Relaxed structures: BaSrF4

In BaSrF4, every Sr atom was replaced by Mg, Ca or Cd. Each began in the structure of BaSrF4, and the atoms and the lattice relaxed within its symmetry.

BaMgF4 (P4/mmm), unstable to distortion according to a learned potential, relaxed in PBE (VASP):
{"group": "P4/mmm", "cell": {"a": 3.892, "c": 5.941}, "sites": [["Ba", "1d", 0.5, 0.5, 0.5], ["F", "4i", 0, 0.5, 0.2084], ["Mg", "1a", 0, 0, 0]]}

BaCaF4 (P4/mmm), unstable to distortion according to a learned potential, relaxed in PBE (VASP):
{"group": "P4/mmm", "cell": {"a": 4.126, "c": 5.997}, "sites": [["Ba", "1d", 0.5, 0.5, 0.5], ["Ca", "1a", 0, 0, 0], ["F", "4i", 0, 0.5, 0.2252]]}

BaCaF4 (P4/mmm), held on the lattice of BaSrF4, relaxed in PBE (VASP):
{"group": "P4/mmm", "cell": {"a": 4.27, "c": 6.087}, "sites": [["Ba", "1d", 0.5, 0.5, 0.5], ["Ca", "1a", 0, 0, 0], ["F", "4i", 0, 0.5, 0.2276]]}
